Relaxed structures from a DFT study of interstitial Ag in Ga2O3 (C2/m)

They can include metastable forms and reference structures, such as a clean host or a free molecule. Learned potentials proposed many of the starting structures, and made any amorphous part.

A periodic cell (AgGa32O48, charge +1), relaxed in r2SCAN:
81
Lattice="7.5168 1.5199 -5.6385 -6.1282 7.5993 -0.0024 4.7396 7.5993 5.6432" pbc="T T T"
O 3.428 6.093 -5.287
Ga 5.259 3.006 -4.614
Ga 5.262 6.107 -4.609
O 7.153 2.951 -4.358
O 1.086 7.573 -4.284
Ga 2.094 6.067 -3.978
Ga 2.084 9.088 -3.993
O 4.908 1.483 -3.473
O 5 4.557 -3.465
O 4.915 7.629 -3.453
Ag 3.833 11.995 -2.676
O 2.603 3.044 -2.2
O 7.982 4.576 -2.228
O 2.588 6.086 -2.212
O 8.691 7.54 -2.22
O 2.52 9.142 -2.21
Ga 5.493 4.552 -1.704
Ga -0.706 6.046 -1.697
Ga 5.348 7.625 -1.685
Ga -0.767 9.047 -1.713
Ga 5.622 10.604 -1.544
O 0.308 4.544 -1.411
O 0.284 7.569 -1.412
O 6.3 6.141 -1.266
O 6.481 9.041 -1.344
O 0.167 10.55 -1.293
O 6.501 12.193 -1.319
Ga 2.223 4.565 -1.06
Ga 2.182 7.59 -1.053
Ga 8.378 9.085 -1.066
Ga 2.194 1.538 -1.032
Ga 8.197 6.125 -0.995
Ga 2.052 10.577 -0.986
O 4.121 4.563 -0.379
O -2.033 6.105 -0.375
O 4.058 7.634 -0.353
O 10.217 9.086 -0.381
O 4.105 10.644 -0.403
O 4.087 13.647 -0.427
O -2.042 9.117 -0.349
O 2.068 6.053 0.345
O 2.028 9.106 0.347
O 8.159 10.634 0.349
O 2.038 12.16 0.321
O 2.008 3.049 0.351
O -4.071 7.64 0.377
O 8.17 7.589 0.357
Ga -2.01 10.668 0.89
Ga 3.971 6.107 1.011
Ga -2.162 7.588 1.018
Ga 3.92 9.118 1.032
Ga 3.937 12.152 0.998
Ga 3.927 15.173 1.021
O -0.36 4.64 1.279
O -0.251 7.582 1.335
Ga 0.443 3.037 1.437
O 5.864 6.111 1.419
O 5.829 9.143 1.366
O -0.185 10.674 1.38
O 5.834 12.152 1.374
Ga 0.735 6.073 1.642
Ga 6.841 7.641 1.678
Ga 0.711 9.106 1.676
Ga 6.844 10.646 1.682
Ga 0.761 12.209 1.691
O 3.754 4.579 2.191
O 3.558 7.601 2.193
O -2.228 9.106 2.219
O 3.528 10.643 2.159
O 3.553 13.654 2.169
O 1.181 9.106 3.443
O 1.211 15.242 3.443
O 1.224 12.189 3.456
Ga 4.026 10.647 3.919
Ga 4.042 7.629 3.959
Ga -1.972 12.221 4.017
O 5.039 9.145 4.234
O -1.042 13.75 4.297
Ga 0.876 10.652 4.593
Ga 0.853 13.72 4.592
O 2.726 10.637 5.268

A periodic cell (AgGa32O48, charge +3), relaxed in r2SCAN:
81
Lattice="7.5168 1.5199 -5.6385 -6.1282 7.5993 -0.0024 4.7396 7.5993 5.6432" pbc="T T T"
O 3.409 6.073 -5.288
Ga 5.335 3.069 -4.658
Ga 5.282 6.069 -4.58
O 7.242 3.056 -4.332
O 1.063 7.558 -4.276
Ga 2.063 6.054 -3.997
Ga 8.109 4.633 -3.93
Ga 1.966 9.092 -3.882
O 5.036 1.517 -3.533
O 4.998 4.52 -3.418
O 4.908 7.572 -3.435
O 2.645 2.929 -2.226
O 2.592 6.031 -2.24
O 8.629 7.641 -2.239
O 2.654 9.104 -2.2
O 2.587 12.188 -2.221
Ga 3.986 1.522 -2.14
Ga 5.525 10.665 -1.77
Ga 5.513 7.529 -1.722
Ga 5.451 4.47 -1.631
Ga -0.68 6.153 -1.64
O 0.317 4.588 -1.431
O 6.446 6.004 -1.363
O 0.367 7.656 -1.354
O 0.375 10.563 -1.36
O 6.427 12.203 -1.384
O 6.385 9.104 -1.334
Ga 8.339 6.092 -1.072
Ga 2.299 7.55 -1.117
Ga 2.31 10.67 -1.109
Ga 2.208 4.572 -1.042
Ga 8.286 9.094 -0.998
Ga 1.862 1.516 -0.68
O 4.062 4.517 -0.363
O -2.073 6.113 -0.379
O 4.187 7.51 -0.393
O 10.201 9.114 -0.377
O 4.198 10.712 -0.405
O 4.082 13.689 -0.367
O -2.325 9.12 -0.323
Ag -0.013 9.119 -0.017
O 2.045 6.12 0.345
O 8.162 7.576 0.346
O 2.294 9.119 0.301
O 1.917 3.132 0.377
O -4.223 7.524 0.389
O 8.159 10.649 0.366
O 2.047 12.125 0.359
Ga 4.232 9.121 0.68
Ga 3.9 6.067 1.022
Ga 3.88 12.183 1.043
Ga 3.932 15.153 1.002
Ga -2.331 7.566 1.09
Ga -2.321 10.684 1.101
O -0.341 4.636 1.345
O -0.394 7.677 1.331
O -0.387 10.58 1.327
O 5.789 6.053 1.41
O 5.9 9.091 1.42
O 5.771 12.131 1.424
Ga 0.655 6.169 1.613
Ga 6.837 7.52 1.633
Ga 6.824 10.664 1.638
Ga 0.653 12.087 1.618
Ga 2.099 9.125 2.117
O 3.517 4.609 2.221
O 3.457 7.72 2.203
O -2.676 9.131 2.182
O 3.454 10.53 2.212
O 3.547 13.689 2.231
O 1.164 12.151 3.392
O 1.26 15.305 3.408
O 1.066 9.128 3.521
Ga 4.013 7.58 3.985
Ga 4.007 10.721 3.989
Ga -2.09 12.188 3.979
O 4.948 9.149 4.193
O -1.06 13.713 4.197
Ga 0.78 10.69 4.626
Ga 0.832 13.658 4.58
O 2.684 10.666 5.278

A periodic cell (AgGa32O48, charge -1), relaxed in r2SCAN:
81
Lattice="7.5168 1.5199 -5.6385 -6.1282 7.5993 -0.0024 4.7396 7.5993 5.6432" pbc="T T T"
O 3.441 6.087 -5.29
Ga 5.274 3.002 -4.607
Ga 5.272 6.097 -4.591
O 7.169 2.939 -4.415
O 1.093 7.569 -4.273
Ga 2.105 6.063 -3.985
Ga 2.095 9.088 -4.001
O 4.925 1.48 -3.468
O 5.003 4.546 -3.454
O 4.914 7.625 -3.452
Ag 3.737 12.179 -2.5
O 7.77 4.532 -2.263
O 2.613 3.031 -2.223
O 2.601 6.086 -2.221
O 8.677 7.555 -2.226
O 2.523 9.122 -2.216
Ga 5.605 4.542 -1.707
Ga -0.702 6.025 -1.688
Ga 5.347 7.664 -1.682
Ga -0.781 9.021 -1.7
Ga 5.564 10.649 -1.603
O 0.338 4.532 -1.422
O 0.287 7.546 -1.41
O 6.469 9.097 -1.365
O 6.538 12.188 -1.307
O 6.284 6.195 -1.206
O 0.155 10.489 -1.207
Ga 2.269 4.558 -1.076
Ga 2.182 7.583 -1.052
Ga 8.368 9.097 -1.072
Ga 2.205 1.529 -1.046
Ga 8.183 6.127 -1.015
Ga 2.06 10.571 -1.012
O 4.158 4.559 -0.403
O -2.027 6.092 -0.368
O 4.056 7.643 -0.353
O -2.056 9.097 -0.351
O 10.219 9.086 -0.387
O 4.099 10.64 -0.371
O 4.116 13.678 -0.376
O 2.033 3.046 0.329
O 2.072 6.052 0.326
O 8.174 7.605 0.347
O 2.024 9.098 0.349
O 8.177 10.63 0.341
O 2.03 12.167 0.312
O -4.076 7.618 0.354
Ga -2.066 10.66 0.927
Ga 3.987 6.107 0.985
Ga -2.173 7.591 1.019
Ga 3.912 9.122 1.036
Ga 3.929 12.158 1.006
Ga 3.932 15.174 1.021
O -0.35 4.634 1.245
O -0.262 7.581 1.347
Ga 0.485 3.026 1.445
O 5.869 6.116 1.448
O 5.828 9.138 1.363
O -0.223 10.666 1.437
O 5.833 12.149 1.379
Ga 0.739 6.069 1.626
Ga 6.856 7.64 1.669
Ga 0.707 9.109 1.667
Ga 6.848 10.64 1.66
Ga 0.751 12.199 1.686
O 3.754 4.608 2.176
O 3.559 7.599 2.186
O -2.356 9.11 2.19
O 3.52 10.648 2.17
O 3.547 13.656 2.182
O 1.218 9.103 3.431
O 1.236 15.234 3.431
O 1.241 12.187 3.452
Ga 4.036 10.643 3.924
Ga 4.039 7.62 3.952
Ga -1.946 12.211 4.012
O 5.053 9.136 4.206
O -1.029 13.751 4.303
Ga 0.9 10.643 4.582
Ga 0.867 13.715 4.586
O 2.74 10.633 5.279

A periodic cell (AgGa32O48, charge +2, atomic moments summing to 0.9 μB), relaxed in r2SCAN:
81
Lattice="7.5168 1.5199 -5.6385 -6.1282 7.5993 -0.0024 4.7396 7.5993 5.6432" pbc="T T T"
O 3.438 6.157 -5.281
Ga 5.229 3.074 -4.615
Ga 5.296 6.128 -4.605
O 0.981 7.452 -4.363
O 7.117 3.083 -4.347
Ga 1.759 9.05 -4.249
Ga 8.143 4.57 -4.03
Ga 2.09 6.024 -4.003
O 4.93 1.507 -3.486
O 4.872 4.617 -3.475
O 4.987 7.743 -3.425
Ag 3.75 9.893 -2.832
O 2.072 9.041 -2.302
O 2.605 3.038 -2.176
O 2.53 6.071 -2.227
O 8.755 7.563 -2.203
O 2.512 12.033 -2.248
Ga 5.336 4.602 -1.71
Ga -0.739 6.026 -1.714
Ga -0.757 9.089 -1.716
Ga 5.484 7.609 -1.639
O 0.285 4.534 -1.393
O 6.432 6.061 -1.425
O 0.2 7.557 -1.356
O 0.135 10.662 -1.406
Ga 5.747 10.728 -1.419
O 6.513 9.095 -1.326
O 6.523 12.329 -1.315
Ga 8.331 6.053 -1.073
Ga 8.401 9.103 -1.057
Ga 2.187 1.536 -1.021
Ga 2.184 4.555 -1.049
Ga 2.11 7.535 -1.037
Ga 1.944 10.67 -0.942
O 4.069 4.598 -0.358
O -2.036 6.099 -0.356
O 4.06 7.639 -0.432
O 10.235 9.12 -0.369
O 4.128 10.609 -0.44
O 4.062 13.624 -0.398
O -2.038 9.118 -0.327
O 2.04 6.062 0.324
O 8.147 7.577 0.336
O 2.018 9.143 0.291
O 8.133 10.659 0.337
O 2.019 12.162 0.32
O 2.051 3.017 0.4
O -4.142 7.651 0.406
Ga -1.976 7.591 0.909
Ga 3.926 6.103 1.018
Ga 3.925 9.123 0.984
Ga -2.128 10.723 1.002
Ga 3.916 12.147 1.013
Ga 3.837 15.145 1.024
O -0.216 10.702 1.315
O -0.323 4.597 1.389
O 5.827 6.125 1.358
O -0.161 7.597 1.362
O 5.824 9.129 1.371
O 5.821 12.108 1.351
Ga 0.768 6.059 1.673
Ga 6.839 7.627 1.679
Ga 0.735 9.166 1.679
Ga 6.848 10.621 1.708
Ga 0.723 12.232 1.679
O 3.508 7.623 2.141
O 3.525 10.626 2.148
O 3.581 4.588 2.193
O 3.49 13.631 2.177
O -2.087 9.221 2.271
O 1.237 12.227 3.43
O 1.178 9.151 3.451
O 1.201 15.232 3.455
Ga 4.003 7.639 3.901
Ga 4.014 10.633 3.926
Ga -2.104 12.237 3.965
O 5.029 9.13 4.236
O -1.096 13.752 4.251
Ga 0.89 10.712 4.582
Ga 0.808 13.712 4.59
O 2.708 10.678 5.271

A periodic cell (AgGa32O48, charge +5), relaxed in r2SCAN:
81
Lattice="7.5168 1.5199 -5.6385 -6.1282 7.5993 -0.0024 4.7396 7.5993 5.6432" pbc="T T T"
O 3.431 6.083 -5.267
Ga 5.369 3.065 -4.654
Ga 5.313 6.058 -4.556
O 7.273 3.053 -4.346
O 1.109 7.561 -4.266
Ga 8.151 4.614 -3.953
Ga 2.074 6.038 -3.992
Ga 2.01 9.103 -3.902
O 5.104 1.513 -3.534
O 5.015 4.51 -3.397
O 4.941 7.565 -3.395
Ga 4.055 1.513 -2.15
O 2.612 6.009 -2.229
O 8.647 7.651 -2.219
O 2.645 9.108 -2.186
O 2.595 12.197 -2.226
O 2.688 2.878 -2.149
Ga 5.508 7.547 -1.664
Ga 5.529 10.655 -1.719
Ga 5.446 4.502 -1.613
Ga -0.68 6.12 -1.615
O 0.336 4.565 -1.419
O 6.443 6.022 -1.32
O 0.353 7.673 -1.343
O 6.39 9.105 -1.267
O 0.362 10.556 -1.342
O 6.422 12.199 -1.346
Ga 8.348 6.103 -1.061
Ga 2.315 7.531 -1.15
Ga 2.328 10.694 -1.133
Ga 2.225 4.567 -1.005
Ga 8.295 9.094 -0.959
Ga 1.817 1.513 -0.791
O 10.21 9.106 -0.377
O 4.153 10.63 -0.357
O 4.102 13.679 -0.351
O 4.085 4.527 -0.322
O -2.046 6.116 -0.336
O 4.138 7.596 -0.342
O -1.92 9.124 -0.298
Ag 0.014 9.122 0.009
O 2.058 6.114 0.342
O 1.94 9.119 0.317
O 2.003 3.044 0.363
O -4.135 7.612 0.375
O 8.194 7.569 0.374
O 8.19 10.654 0.406
O 2.062 12.127 0.353
Ga 4.319 9.128 0.811
Ga 3.919 6.075 1.025
Ga 3.897 12.195 1.039
Ga 3.973 15.153 1.006
Ga -2.308 7.548 1.149
Ga -2.304 10.712 1.168
O -0.3 4.619 1.343
O 5.805 6.074 1.442
O -0.342 7.686 1.358
O -0.339 10.569 1.359
O 5.981 9.089 1.502
O 5.784 12.105 1.455
Ga 0.698 6.139 1.636
Ga 0.697 12.12 1.632
Ga 6.898 7.51 1.677
Ga 6.883 10.672 1.687
O 3.532 4.634 2.25
O 3.451 7.764 2.168
O -2.625 9.132 2.204
Ga 2.082 9.127 2.172
O 3.445 10.492 2.18
O 3.568 13.687 2.252
O 1.184 12.149 3.41
O 1.305 15.347 3.481
O 1.034 9.127 3.556
Ga 3.995 7.564 3.974
Ga 3.98 10.73 3.985
Ga -2.06 12.2 4.01
O 4.896 9.149 4.162
O -1.032 13.734 4.211
Ga 0.856 13.643 4.62
Ga 0.783 10.684 4.662
O 2.688 10.671 5.293

A periodic cell (AgGa32O48, charge +4, atomic moments summing to 0.9 μB), relaxed in r2SCAN:
81
Lattice="7.5168 1.5199 -5.6385 -6.1282 7.5993 -0.0024 4.7396 7.5993 5.6432" pbc="T T T"
O 3.41 6.079 -5.287
Ga 5.34 3.068 -4.673
Ga 5.289 6.064 -4.576
O 7.244 3.054 -4.349
O 1.08 7.559 -4.292
Ga 8.123 4.616 -3.956
Ga 2.055 6.043 -4.007
Ga 1.98 9.099 -3.911
O 5.072 1.512 -3.553
O 4.995 4.515 -3.42
O 4.916 7.568 -3.422
Ga 4.035 1.509 -2.158
O 2.666 2.892 -2.193
O 2.591 6.015 -2.247
O 8.627 7.644 -2.236
O 2.634 9.106 -2.208
O 2.578 12.192 -2.235
Ga 5.497 7.544 -1.698
Ga 5.513 10.66 -1.746
Ga 5.436 4.489 -1.635
Ga -0.691 6.127 -1.637
O 0.32 4.571 -1.436
O 0.344 7.656 -1.363
O 0.351 10.561 -1.362
O 6.41 12.204 -1.369
O 6.429 6.017 -1.349
O 6.378 9.106 -1.31
Ga 2.29 7.538 -1.151
Ga 8.329 6.097 -1.078
Ga 2.305 10.682 -1.135
Ga 2.208 4.569 -1.029
Ga 8.279 9.094 -0.986
Ga 1.864 1.517 -0.766
O 4.065 4.525 -0.351
O -2.068 6.111 -0.365
O 4.144 7.561 -0.376
O 10.196 9.111 -0.396
O 4.156 10.663 -0.385
O 4.079 13.683 -0.371
O -2.119 9.118 -0.318
Ag -0.008 9.12 -0.011
O 2.04 6.114 0.332
O 2.096 9.12 0.297
O 2.043 12.129 0.345
O 1.961 3.079 0.359
O -4.179 7.577 0.366
O 8.166 7.575 0.352
O 8.163 10.651 0.381
Ga 4.239 9.123 0.752
Ga 3.897 6.073 1.01
Ga 3.876 12.189 1.032
Ga 3.944 15.15 0.986
Ga -2.325 7.556 1.115
Ga -2.313 10.7 1.131
O -0.326 4.623 1.332
O -0.372 7.679 1.34
O -0.367 10.581 1.341
O 5.784 6.069 1.418
O 5.918 9.094 1.449
O 5.765 12.114 1.431
Ga 0.67 6.15 1.616
Ga 6.85 7.524 1.643
Ga 0.666 12.112 1.616
Ga 6.842 10.665 1.659
Ga 2.065 9.129 2.138
O 3.514 4.625 2.226
O 3.439 7.749 2.176
O -2.657 9.133 2.188
O 3.436 10.506 2.189
O 3.549 13.687 2.23
O 1.164 12.155 3.393
O 1.278 15.331 3.433
O 1.032 9.13 3.536
Ga 4.002 7.579 3.969
Ga 3.99 10.718 3.98
Ga -2.086 12.199 3.985
O 4.927 9.149 4.173
O -1.053 13.726 4.192
Ga 0.769 10.693 4.635
Ga 0.836 13.653 4.591
O 2.676 10.667 5.273

A periodic cell (AgGa32O48, charge +4, atomic moments summing to 0.9 μB), relaxed in r2SCAN:
81
Lattice="7.5168 1.5199 -5.6385 -6.1282 7.5993 -0.0024 4.7396 7.5993 5.6432" pbc="T T T"
Ga 5.24 3.019 -4.62
Ga 5.198 6.039 -4.602
O 7.134 3.068 -4.282
Ga 2.345 6.136 -4.094
O 1.036 7.493 -4.107
Ga 1.957 9.134 -3.97
O 4.927 1.458 -3.488
O 4.809 4.545 -3.453
O 4.645 7.522 -3.399
Ga 0.293 6.08 -2.629
O 2.463 12.173 -2.271
O 2.542 3.048 -2.223
O 2.31 6.089 -2.219
O 8.528 7.597 -2.191
O 2.526 9.126 -2.219
Ga 5.474 7.592 -1.776
Ga 5.469 4.475 -1.747
Ga -0.868 9.035 -1.695
Ga 5.374 10.642 -1.676
O 6.377 9.131 -1.439
O 0.228 10.519 -1.403
O 6.407 12.136 -1.376
O 0.27 4.659 -1.318
O 6.345 6.04 -1.345
O 0.262 7.523 -1.328
Ga 8.25 6.05 -1.071
Ga 2.136 10.645 -1.109
Ga 2.134 1.53 -1.048
Ga 2.297 4.489 -1.038
Ga 2.306 7.687 -1.022
Ga 8.254 9.144 -1.047
O 4.067 13.679 -0.471
O 4.139 4.554 -0.391
O 4.15 7.608 -0.379
O 10.204 9.103 -0.398
O 4.044 10.634 -0.379
O -2.129 9.124 -0.344
O -2.168 6.111 -0.202
Ag -0.095 6.105 0.102
O 8.176 13.645 0.181
O 2.075 6.093 0.307
O -4.252 7.636 0.342
O 8.112 7.614 0.279
O 8.098 10.631 0.331
O 1.992 12.117 0.256
O 2.01 3.113 0.355
O 2.015 9.062 0.378
Ga 4.334 6.083 0.761
Ga 3.86 12.157 0.896
Ga 3.846 15.199 0.892
Ga -2.227 10.607 1.017
Ga -2.474 7.596 1.11
Ga 3.9 9.16 1.051
O -0.433 4.619 1.403
O -0.503 7.545 1.405
O 5.79 9.13 1.378
O -0.349 10.64 1.39
O 5.996 6.082 1.464
O 5.805 12.303 1.518
Ga 0.621 3.076 1.601
Ga 0.591 9.056 1.612
Ga 0.78 12.088 1.645
Ga 6.906 7.677 1.672
Ga 6.764 10.683 1.652
O 3.498 13.672 2.059
O 3.528 4.722 2.18
Ga 2.18 6.101 2.156
O 3.53 7.466 2.213
O -2.662 9.159 2.207
O 3.573 10.695 2.165
O 1.16 9.062 3.361
O 1.232 12.106 3.395
O 1.195 15.254 3.44
Ga 4.104 7.642 4.031
Ga 3.925 10.714 3.951
Ga -2.012 12.167 3.985
O 4.993 9.215 4.213
O -1.058 13.697 4.297
Ga 0.875 13.675 4.445
Ga 0.814 10.582 4.504
O 2.66 10.613 5.28

A periodic cell (AgGa32O48, charge +3), relaxed in r2SCAN:
81
Lattice="7.5168 1.5199 -5.6385 -6.1282 7.5993 -0.0024 4.7396 7.5993 5.6432" pbc="T T T"
O 3.409 6.152 -5.241
Ga 5.284 3.115 -4.754
Ga 5.263 6.049 -4.597
O 7.145 2.944 -4.215
O 1.011 7.646 -4.221
Ga 8.061 4.502 -3.911
Ga 2.044 6.154 -3.944
O 5.005 1.503 -3.645
Ga 3.541 9.197 -3.551
O 4.874 4.549 -3.451
O 4.884 7.779 -3.424
Ga 0.745 9.078 -2.999
O 2.573 6.112 -2.172
O 2.449 12.085 -2.151
O 2.569 2.961 -2.118
O 8.688 7.544 -2.139
O 2.453 9.111 -2.137
Ga -0.625 6.116 -1.762
Ag -1.642 9.141 -1.813
Ga 5.381 4.465 -1.685
Ga 5.438 7.565 -1.593
O 0.298 7.704 -1.516
O 0.199 10.453 -1.538
Ga 5.446 10.646 -1.514
O 0.312 4.574 -1.384
O 6.352 6.011 -1.391
O 6.413 9.099 -1.364
O 6.402 12.183 -1.363
Ga 2.208 4.565 -1.025
Ga 8.252 6.037 -1.02
Ga 8.3 9.109 -1.043
Ga 2.149 7.534 -0.89
Ga 2.116 10.672 -0.874
Ga 1.906 1.538 -0.831
O -1.958 6.07 -0.4
O 10.16 9.103 -0.386
O 4.06 13.605 -0.377
O 4.081 4.506 -0.325
O 4.069 7.612 -0.338
O 4.053 10.634 -0.299
O -2.136 9.131 0.013
O -4.138 7.568 0.299
O 8.112 7.57 0.349
O 1.93 3.035 0.444
O 2.04 6.029 0.372
O 2.014 9.129 0.369
O 8.118 10.663 0.361
O 1.953 12.154 0.388
Ga -1.791 7.479 0.827
Ga 3.895 15.082 0.88
Ga 3.943 6.094 1.064
Ga 3.922 9.127 1.087
Ga -2.262 10.7 1.141
Ga 3.912 12.145 1.073
O -0.375 4.57 1.437
O 5.823 6.128 1.437
O -0.097 7.564 1.423
O 5.822 9.153 1.423
O -0.341 10.649 1.441
O 5.824 12.191 1.433
Ga 0.792 5.974 1.736
Ga 6.832 7.642 1.698
Ga 0.741 9.18 1.719
Ga 6.822 10.676 1.709
Ga 0.653 12.187 1.726
O 3.502 4.594 2.235
O 3.502 7.601 2.193
O 3.487 10.652 2.206
O 3.483 13.674 2.173
O -2.715 9.048 2.366
O 1.168 9.14 3.485
O 1.157 12.199 3.485
O 1.257 15.347 3.497
Ga 3.969 7.591 3.963
Ga 3.973 10.712 3.955
Ga -2.103 12.184 3.988
O -1.107 13.708 4.248
O 4.886 9.151 4.266
Ga 0.767 10.664 4.603
Ga 0.782 13.691 4.637
O 2.667 10.699 5.281

A periodic cell (AgGa32O48, charge +1), relaxed in r2SCAN:
81
Lattice="7.5168 1.5199 -5.6385 -6.1282 7.5993 -0.0024 4.7396 7.5993 5.6432" pbc="T T T"
O 3.423 6.078 -5.319
Ga 5.281 3.034 -4.583
Ga 5.31 6.067 -4.624
O 7.2 3.065 -4.251
O 1.099 7.633 -4.234
Ga 2.143 6.145 -3.954
Ga 2.09 9.157 -3.969
Ga 8.225 4.564 -3.942
O 4.896 4.562 -3.456
O 4.932 7.571 -3.463
O 4.926 1.513 -3.435
O 2.517 3.034 -2.194
O 2.604 6.114 -2.191
O 8.693 7.612 -2.214
O 2.563 9.152 -2.189
O 2.597 12.165 -2.191
Ga 5.399 4.562 -1.704
Ga -0.682 6.109 -1.67
Ga 5.404 7.566 -1.683
Ga -0.706 9.132 -1.673
Ga 5.347 10.582 -1.703
O 6.421 6.061 -1.391
O 0.301 7.627 -1.359
O 6.391 9.094 -1.424
O 0.284 10.658 -1.39
O 6.301 12.097 -1.358
O 0.355 4.627 -1.311
Ga 2.251 1.484 -1.058
Ga 2.25 4.589 -1.052
Ga 8.338 6.093 -1.059
Ga 2.201 7.63 -1.044
Ga 8.288 9.109 -1.033
Ga 2.184 10.656 -1.027
O 4.095 4.563 -0.358
O -2.066 6.038 -0.414
O 4.07 7.62 -0.371
O -2.048 9.101 -0.372
O 4.104 13.7 -0.384
O 10.177 9.149 -0.344
O 4.072 10.649 -0.331
O 2.006 3.042 0.345
O 8.183 7.575 0.339
O 1.997 12.177 0.345
O 2.025 6.107 0.356
O -4.092 7.579 0.358
O 2.045 9.169 0.405
O 8.125 10.625 0.378
Ga 4.086 12.222 0.923
Ga 3.854 6.119 1.05
Ga -2.223 7.574 1.03
Ga 3.993 9.085 1.011
Ga -2.274 10.612 1.033
Ga 3.943 15.216 1.024
O 5.749 6.18 1.299
O 5.9 9.071 1.286
O -0.379 10.58 1.298
O 5.937 12.231 1.319
O -0.307 4.548 1.379
O -0.326 7.58 1.355
Ga 0.435 12.192 1.438
Ga 0.684 6.073 1.657
Ga 6.88 7.587 1.66
Ga 0.658 9.097 1.658
Ga 6.761 10.636 1.687
O 3.578 4.567 2.177
O 3.514 7.642 2.206
O -2.641 9.09 2.174
O 4.107 10.589 2.247
O 3.631 13.665 2.179
Ag 2.364 11.368 2.808
O 0.648 12.206 3.386
O 1.202 15.161 3.425
O 1.089 9.141 3.454
Ga -2.065 12.165 3.94
Ga 3.964 7.609 3.974
Ga 4.289 10.609 4.208
O 5.095 9.016 4.341
O -1.179 13.721 4.327
Ga 0.729 13.714 4.618
Ga 0.628 10.584 4.716
O 2.725 10.624 5.294

A periodic cell (AgGa32O48, charge +1), relaxed in r2SCAN:
81
Lattice="7.5168 1.5199 -5.6385 -6.1282 7.5993 -0.0024 4.7396 7.5993 5.6432" pbc="T T T"
O 3.446 6.098 -5.252
Ga 5.34 3.062 -4.601
Ga 5.341 6.07 -4.571
O 7.238 3.053 -4.216
O 1.113 7.646 -4.245
Ga 8.255 4.555 -3.908
Ga 2.135 6.152 -3.919
Ga 2.123 9.15 -3.928
O 4.937 1.548 -3.452
O 4.949 4.555 -3.417
O 4.938 7.572 -3.426
O 2.643 6.144 -2.162
O 8.686 7.608 -2.173
O 2.631 9.141 -2.167
O 2.6 3.083 -2.14
O 2.626 12.161 -2.147
Ga 5.404 7.535 -1.668
Ga -0.693 9.153 -1.691
Ga 5.499 10.625 -1.658
Ga 5.448 4.544 -1.649
Ga -0.693 6.146 -1.635
O 0.323 7.653 -1.382
O 0.334 10.642 -1.365
O 0.402 4.705 -1.274
O 6.448 6.055 -1.349
O 6.332 12.217 -1.279
O 6.329 9.04 -1.238
Ga 2.289 1.532 -1.006
Ga 2.293 4.629 -1.006
Ga 8.346 6.075 -1.009
Ga 2.22 7.635 -1.002
Ga 8.236 9.058 -0.966
Ga 2.246 10.642 -0.998
O 10.213 9.174 -0.392
O 4.129 4.594 -0.322
O -2.029 6.057 -0.343
O 4.118 7.601 -0.316
O -1.989 9.136 -0.337
O 4.15 10.64 -0.313
O 4.098 13.723 -0.313
O 2.058 3.059 0.404
O 2.087 6.132 0.409
O -4.07 7.606 0.389
O 8.196 7.589 0.386
O 2.027 9.134 0.378
O 8.181 10.677 0.363
O 2.101 12.134 0.42
Ga 4.157 9.121 0.939
Ga 3.974 6.101 1.078
Ga -2.237 7.57 1.061
Ga -2.23 10.675 1.079
Ga 4.018 12.22 1.053
Ga 3.951 15.223 1.066
O -0.341 7.49 1.298
O -0.335 10.704 1.336
O -0.273 4.536 1.417
O 5.884 6.088 1.409
O 5.98 9.134 1.433
O 5.919 12.226 1.412
Ga 0.464 9.087 1.469
Ga 0.737 6.046 1.686
Ga 6.902 7.586 1.727
Ga 6.892 10.698 1.732
Ga 0.732 12.16 1.686
O 3.55 4.604 2.23
O 3.741 7.651 2.233
O -2.489 9.116 2.214
O 3.593 13.706 2.234
O 3.988 10.718 2.273
Ag 2.436 9.55 2.951
O 0.547 9.037 3.439
O 1.158 12.118 3.473
O 1.24 15.194 3.49
Ga 4.143 7.618 4.048
Ga -2.124 12.21 3.993
Ga 4.29 10.741 4.17
O -1.052 13.677 4.304
O 5.135 9.134 4.373
Ga 0.851 13.672 4.623
Ga 0.681 10.694 4.712
O 2.763 10.661 5.305

A periodic cell (AgGa32O48, charge +2, atomic moments summing to 1 μB), relaxed in r2SCAN:
81
Lattice="7.5168 1.5199 -5.6385 -6.1282 7.5993 -0.0024 4.7396 7.5993 5.6432" pbc="T T T"
O 3.407 6.135 -5.243
Ga 5.305 3.095 -4.761
Ga 5.26 6.038 -4.595
O 7.169 2.946 -4.195
O 1.032 7.664 -4.184
Ga 8.079 4.505 -3.892
Ga 2.045 6.16 -3.932
O 5.039 1.513 -3.689
Ga 3.53 9.175 -3.546
O 4.886 4.534 -3.449
O 4.872 7.773 -3.428
O 4.773 10.547 -3.244
Ga 0.716 9.103 -2.937
O 2.593 6.096 -2.169
O 8.687 7.553 -2.153
O 2.514 2.973 -2.132
O 2.468 9.106 -2.108
O 2.524 12.135 -2.15
Ag -1.692 9.168 -1.836
Ga 5.406 4.44 -1.681
Ga -0.627 6.15 -1.748
Ga 5.435 7.555 -1.606
O 0.329 7.707 -1.489
O 0.308 10.507 -1.509
Ga 5.434 10.629 -1.513
O 0.299 4.598 -1.376
O 6.36 6.008 -1.4
O 6.413 9.088 -1.373
O 6.39 12.167 -1.373
Ga 2.2 4.555 -1.032
Ga 8.261 6.058 -1.015
Ga 8.307 9.112 -1.049
Ga 2.161 7.534 -0.893
Ga 2.139 10.698 -0.883
Ga 1.923 1.521 -0.829
O -1.967 6.072 -0.394
O 10.167 9.107 -0.434
O 4.065 13.627 -0.36
O 4.083 4.504 -0.335
O 4.075 7.605 -0.343
O 4.059 10.643 -0.28
O -2.192 9.135 0.037
O -4.175 7.545 0.303
O 8.113 7.577 0.344
O 8.114 10.663 0.349
O 1.913 3.055 0.431
O 2.042 6.032 0.375
O 2.034 9.13 0.389
O 1.969 12.166 0.403
Ga -1.815 7.5 0.812
Ga 3.923 15.118 0.884
Ga 3.946 6.084 1.046
Ga 3.919 9.133 1.091
Ga -2.268 10.688 1.122
Ga 3.91 12.165 1.091
O -0.379 4.567 1.44
O 5.821 6.109 1.409
O -0.118 7.563 1.421
O 5.822 9.151 1.401
O -0.344 10.644 1.435
O 5.824 12.2 1.423
Ga 0.78 5.978 1.725
Ga 6.821 7.63 1.691
Ga 0.736 9.174 1.703
Ga 6.817 10.677 1.699
Ga 0.651 12.176 1.725
O 3.51 4.581 2.22
O 3.528 7.594 2.183
O 3.502 10.661 2.22
O 3.491 13.696 2.181
O 1.154 9.143 3.472
O 1.147 12.183 3.486
O 1.145 15.275 3.49
Ga 3.992 7.585 3.95
Ga 3.987 10.718 3.968
Ga -2.126 12.159 3.978
O 4.888 9.152 4.279
O -1.135 13.674 4.257
Ga 0.758 10.656 4.607
Ga 0.759 13.69 4.623
O 2.671 10.688 5.284
